Relaxed structures: Eu2MgZnAl6

Biaxial strain was applied to Eu2MgZnAl6 in the (100) plane. Positive strain is tensile. Indices refer to the conventional cell of the ordered crystal (C222). On the tetragonal axes of the simpler crystal in which Zn and Mg aren't told apart, (100) is of the type {110}. The atoms and the rest of the lattice relaxed, so that the only stress is the imposed one.

Eu2MgZnAl6 (C222), spin-polarized, relaxed in HISS:
{"group": "C222", "cell": {"a": 6.161, "b": 11.509, "c": 6.173}, "sites": [["Al", "2b", 0, 0.5, 0], ["Al", "2d", 0, 0, 0.5], ["Al", "8l", 0.2419, 0.1377, 0.2396], ["Eu", "4k", 0.25, 0.25, 0.7483], ["Mg", "2c", 0, 0.5, 0.5], ["Zn", "2a", 0, 0, 0]]}

Eu2MgZnAl6 (C222), -1.5% biaxial strain in the (100) plane, spin-polarized, relaxed in PBEsol:
{"group": "C222", "cell": {"a": 6.091, "b": 11.185, "c": 5.96}, "sites": [["Al", "2b", 0, 0.5, 0], ["Al", "2d", 0, 0, 0.5], ["Al", "8l", 0.2398, 0.1383, 0.2389], ["Eu", "4k", 0.25, 0.25, 0.7473], ["Mg", "2c", 0, 0.5, 0.5], ["Zn", "2a", 0, 0, 0]]}

Eu2MgZnAl6 (C222), -1.5% biaxial strain in the (100) plane, spin-polarized, relaxed in r2SCAN:
{"group": "C222", "cell": {"a": 6.168, "b": 11.236, "c": 6.034}, "sites": [["Al", "2b", 0, 0.5, 0], ["Al", "2d", 0, 0, 0.5], ["Al", "8l", 0.2403, 0.1374, 0.239], ["Eu", "4k", 0.25, 0.25, 0.7473], ["Mg", "2c", 0, 0.5, 0.5], ["Zn", "2a", 0, 0, 0]]}

Eu2MgZnAl6 (C222), -1.5% biaxial strain in the (100) plane, spin-polarized, relaxed in HSE06:
{"group": "C222", "cell": {"a": 6.218, "b": 11.342, "c": 6.09}, "sites": [["Al", "2b", 0, 0.5, 0], ["Al", "2d", 0, 0, 0.5], ["Al", "8l", 0.2415, 0.1375, 0.2399], ["Eu", "4k", 0.25, 0.25, 0.7481], ["Mg", "2c", 0, 0.5, 0.5], ["Zn", "2a", 0, 0, 0]]}

Eu2MgZnAl6 (C222), -1.5% biaxial strain in the (100) plane, spin-polarized, relaxed in HISS:
{"group": "C222", "cell": {"a": 6.208, "b": 11.332, "c": 6.082}, "sites": [["Al", "2b", 0, 0.5, 0], ["Al", "2d", 0, 0, 0.5], ["Al", "8l", 0.2412, 0.1374, 0.2395], ["Eu", "4k", 0.25, 0.25, 0.748], ["Mg", "2c", 0, 0.5, 0.5], ["Zn", "2a", 0, 0, 0]]}

Eu2MgZnAl6 (C222), +1.5% biaxial strain in the (100) plane, spin-polarized, relaxed in PBEsol:
{"group": "C222", "cell": {"a": 5.991, "b": 11.526, "c": 6.141}, "sites": [["Al", "2b", 0, 0.5, 0], ["Al", "2d", 0, 0, 0.5], ["Al", "8l", 0.2408, 0.139, 0.2386], ["Eu", "4k", 0.25, 0.25, 0.7479], ["Mg", "2c", 0, 0.5, 0.5], ["Zn", "2a", 0, 0, 0]]}

Eu2MgZnAl6 (C222), +1.5% biaxial strain in the (100) plane, spin-polarized, relaxed in r2SCAN:
{"group": "C222", "cell": {"a": 6.069, "b": 11.578, "c": 6.218}, "sites": [["Al", "2b", 0, 0.5, 0], ["Al", "2d", 0, 0, 0.5], ["Al", "8l", 0.2413, 0.3621, 0.2612], ["Eu", "4k", 0.25, 0.25, 0.752], ["Mg", "2a", 0, 0, 0], ["Zn", "2c", 0, 0.5, 0.5]]}

Eu2MgZnAl6 (C222), +1.5% biaxial strain in the (100) plane, spin-polarized, relaxed in HSE06:
{"group": "C222", "cell": {"a": 6.129, "b": 11.688, "c": 6.276}, "sites": [["Al", "2b", 0, 0.5, 0], ["Al", "2d", 0, 0, 0.5], ["Al", "8l", 0.2426, 0.1378, 0.2399], ["Eu", "4k", 0.25, 0.25, 0.7486], ["Mg", "2c", 0, 0.5, 0.5], ["Zn", "2a", 0, 0, 0]]}

Eu2MgZnAl6 (C222), +1.5% biaxial strain in the (100) plane, spin-polarized, relaxed in HISS:
{"group": "C222", "cell": {"a": 6.125, "b": 11.678, "c": 6.267}, "sites": [["Al", "2b", 0, 0.5, 0], ["Al", "2d", 0, 0, 0.5], ["Al", "8l", 0.2423, 0.3623, 0.2605], ["Eu", "4k", 0.25, 0.25, 0.7514], ["Mg", "2a", 0, 0, 0], ["Zn", "2c", 0, 0.5, 0.5]]}

Eu2MgZnAl6 (C222), +3% biaxial strain in the (100) plane, spin-polarized, relaxed in PBEsol:
{"group": "C222", "cell": {"a": 5.955, "b": 11.696, "c": 6.232}, "sites": [["Al", "2b", 0, 0.5, 0], ["Al", "2d", 0, 0, 0.5], ["Al", "8l", 0.2412, 0.361, 0.2617], ["Eu", "4k", 0.25, 0.25, 0.7518], ["Mg", "2a", 0, 0, 0], ["Zn", "2c", 0, 0.5, 0.5]]}

Eu2MgZnAl6 (C222), +3% biaxial strain in the (100) plane, spin-polarized, relaxed in r2SCAN:
{"group": "C222", "cell": {"a": 6.03, "b": 11.749, "c": 6.31}, "sites": [["Al", "2b", 0, 0.5, 0], ["Al", "2d", 0, 0, 0.5], ["Al", "8l", 0.2417, 0.3621, 0.2614], ["Eu", "4k", 0.25, 0.25, 0.7517], ["Mg", "2a", 0, 0, 0], ["Zn", "2c", 0, 0.5, 0.5]]}

Eu2MgZnAl6 (C222), +3% biaxial strain in the (100) plane, spin-polarized, relaxed in HSE06:
{"group": "C222", "cell": {"a": 6.096, "b": 11.861, "c": 6.368}, "sites": [["Al", "2b", 0, 0.5, 0], ["Al", "2d", 0, 0, 0.5], ["Al", "8l", 0.243, 0.3624, 0.2603], ["Eu", "4k", 0.25, 0.25, 0.7511], ["Mg", "2a", 0, 0, 0], ["Zn", "2c", 0, 0.5, 0.5]]}

Eu2MgZnAl6 (C222), +3% biaxial strain in the (100) plane, spin-polarized, relaxed in HISS:
{"group": "C222", "cell": {"a": 6.093, "b": 11.85, "c": 6.359}, "sites": [["Al", "2b", 0, 0.5, 0], ["Al", "2d", 0, 0, 0.5], ["Al", "8l", 0.2428, 0.1375, 0.2393], ["Eu", "4k", 0.25, 0.25, 0.7489], ["Mg", "2c", 0, 0.5, 0.5], ["Zn", "2a", 0, 0, 0]]}

Eu2MgZnAl6 (C222), +3% biaxial strain in the (100) plane, other dimensions held, spin-polarized, relaxed in PBEsol:
{"group": "C222", "cell": {"a": 6.036, "b": 11.696, "c": 6.232}, "sites": [["Al", "2b", 0, 0.5, 0], ["Al", "2d", 0, 0, 0.5], ["Al", "8l", 0.2409, 0.3612, 0.2616], ["Eu", "4k", 0.25, 0.25, 0.7517], ["Mg", "2a", 0, 0, 0], ["Zn", "2c", 0, 0.5, 0.5]]}

Eu2MgZnAl6 (C222), +3% biaxial strain in the (100) plane, other dimensions held, spin-polarized, relaxed in r2SCAN:
{"group": "C222", "cell": {"a": 6.114, "b": 11.749, "c": 6.31}, "sites": [["Al", "2b", 0, 0.5, 0], ["Al", "2d", 0, 0, 0.5], ["Al", "8l", 0.2415, 0.3623, 0.2613], ["Eu", "4k", 0.25, 0.25, 0.7516], ["Mg", "2a", 0, 0, 0], ["Zn", "2c", 0, 0.5, 0.5]]}

Eu2MgZnAl6 (C222), +3% biaxial strain in the (100) plane, other dimensions held, spin-polarized, relaxed in HSE06:
{"group": "C222", "cell": {"a": 6.169, "b": 11.861, "c": 6.368}, "sites": [["Al", "2b", 0, 0.5, 0], ["Al", "2d", 0, 0, 0.5], ["Al", "8l", 0.2428, 0.1375, 0.2398], ["Eu", "4k", 0.25, 0.25, 0.749], ["Mg", "2c", 0, 0.5, 0.5], ["Zn", "2a", 0, 0, 0]]}

Eu2MgZnAl6 (C222), +3% biaxial strain in the (100) plane, other dimensions held, spin-polarized, relaxed in HISS:
{"group": "C222", "cell": {"a": 6.162, "b": 11.85, "c": 6.359}, "sites": [["Al", "2b", 0, 0.5, 0], ["Al", "2d", 0, 0, 0.5], ["Al", "8l", 0.2426, 0.1374, 0.2394], ["Eu", "4k", 0.25, 0.25, 0.7489], ["Mg", "2c", 0, 0.5, 0.5], ["Zn", "2a", 0, 0, 0]]}
